Relaxed structures: HfNb3C4

In HfNb3C4, one Hf atom in 4 was replaced by Ti, Y or Zr. All runs used one cell of 32 atoms, in which the atoms and the lattice relaxed.

HfNb3C4 (R-3m), relaxed in r2SCAN (VASP):
{"group": "R-3m", "cell": {"a": 3.192, "c": 31.308}, "sites": [["C", "6c", 0, 0, 0.1256], ["C", "6c", 0, 0, 0.3766], ["Hf", "3a", 0, 0, 0], ["Nb", "3b", 0, 0, 0.5], ["Nb", "6c", 0, 0, 0.2485]]}

HfNb3C4 (R-3m), relaxed in PBE (VASP):
{"group": "R-3m", "cell": {"a": 3.196, "c": 31.344}, "sites": [["C", "6c", 0, 0, 0.1256], ["C", "6c", 0, 0, 0.3768], ["Hf", "3a", 0, 0, 0], ["Nb", "3b", 0, 0, 0.5], ["Nb", "6c", 0, 0, 0.2485]]}

Ti substituting for Hf in HfNb3C4 (R-3m), 1 in 4, relaxed in r2SCAN (VASP):
{"group": "R-3m", "cell": {"a": 6.361, "c": 31.211}, "sites": [["C", "6c", 0, 0, 0.1254], ["C", "6c", 0, 0, 0.3764], ["C", "18h", 0.0007, 0.5003, 0.8747], ["C", "18h", 0.0059, 0.5029, 0.6242], ["Hf", "9e", 0, 0.5, 0], ["Nb", "3b", 0, 0, 0.5], ["Nb", "6c", 0, 0, 0.2488], ["Nb", "9d", 0, 0.5, 0.5], ["Nb", "18h", 0.0018, 0.5009, 0.7508], ["Ti", "3a", 0, 0, 0]]}

Ti substituting for Hf in HfNb3C4 (R-3m), 1 in 4, relaxed in PBE (VASP):
{"group": "R-3m", "cell": {"a": 6.367, "c": 31.238}, "sites": [["C", "6c", 0, 0, 0.1254], ["C", "6c", 0, 0, 0.3766], ["C", "18h", 0.0007, 0.5003, 0.8747], ["C", "18h", 0.0061, 0.5031, 0.6241], ["Hf", "9e", 0, 0.5, 0], ["Nb", "3b", 0, 0, 0.5], ["Nb", "6c", 0, 0, 0.2488], ["Nb", "9d", 0, 0.5, 0.5], ["Nb", "18h", 0.0018, 0.5009, 0.7509], ["Ti", "3a", 0, 0, 0]]}

Y substituting for Hf in HfNb3C4 (R-3m), 1 in 4, relaxed in r2SCAN (VASP):
{"group": "R-3m", "cell": {"a": 6.412, "c": 31.479}, "sites": [["C", "6c", 0, 0, 0.1257], ["C", "6c", 0, 0, 0.3767], ["C", "18h", 0.0014, 0.5007, 0.1259], ["C", "18h", 0.0101, 0.505, 0.3784], ["Hf", "9e", 0, 0.5, 0], ["Nb", "3b", 0, 0, 0.5], ["Nb", "6c", 0, 0, 0.2476], ["Nb", "9d", 0, 0.5, 0.5], ["Nb", "18h", 0.001, 0.5005, 0.2481], ["Y", "3a", 0, 0, 0]]}

Y substituting for Hf in HfNb3C4 (R-3m), 1 in 4, relaxed in PBE (VASP):
{"group": "R-3m", "cell": {"a": 6.416, "c": 31.513}, "sites": [["C", "6c", 0, 0, 0.1257], ["C", "6c", 0, 0, 0.3769], ["C", "18h", 0.0013, 0.5006, 0.1259], ["C", "18h", 0.0094, 0.5047, 0.3785], ["Hf", "9e", 0, 0.5, 0], ["Nb", "3b", 0, 0, 0.5], ["Nb", "6c", 0, 0, 0.2475], ["Nb", "9d", 0, 0.5, 0.5], ["Nb", "18h", 0.0009, 0.5004, 0.248], ["Y", "3a", 0, 0, 0]]}

Zr substituting for Hf in HfNb3C4 (R-3m), 1 in 4, relaxed in r2SCAN (VASP):
{"group": "R-3m", "cell": {"a": 6.391, "c": 31.341}, "sites": [["C", "6c", 0, 0, 0.1256], ["C", "6c", 0, 0, 0.3766], ["C", "18h", 0.0003, 0.5001, 0.1257], ["C", "18h", 0.0025, 0.5012, 0.377], ["Hf", "9e", 0, 0.5, 0], ["Nb", "3b", 0, 0, 0.5], ["Nb", "6c", 0, 0, 0.2484], ["Nb", "9d", 0, 0.5, 0.5], ["Nb", "18h", 0.0002, 0.5001, 0.2485], ["Zr", "3a", 0, 0, 0]]}

Zr substituting for Hf in HfNb3C4 (R-3m), 1 in 4, relaxed in PBE (VASP):
{"group": "R-3m", "cell": {"a": 6.396, "c": 31.367}, "sites": [["C", "6c", 0, 0, 0.1256], ["C", "6c", 0, 0, 0.3768], ["C", "18h", 0.0002, 0.5001, 0.1257], ["C", "18h", 0.0021, 0.501, 0.3771], ["Hf", "9e", 0, 0.5, 0], ["Nb", "3b", 0, 0, 0.5], ["Nb", "6c", 0, 0, 0.2483], ["Nb", "9d", 0, 0.5, 0.5], ["Nb", "18h", 0.0001, 0.5001, 0.2484], ["Zr", "3a", 0, 0, 0]]}
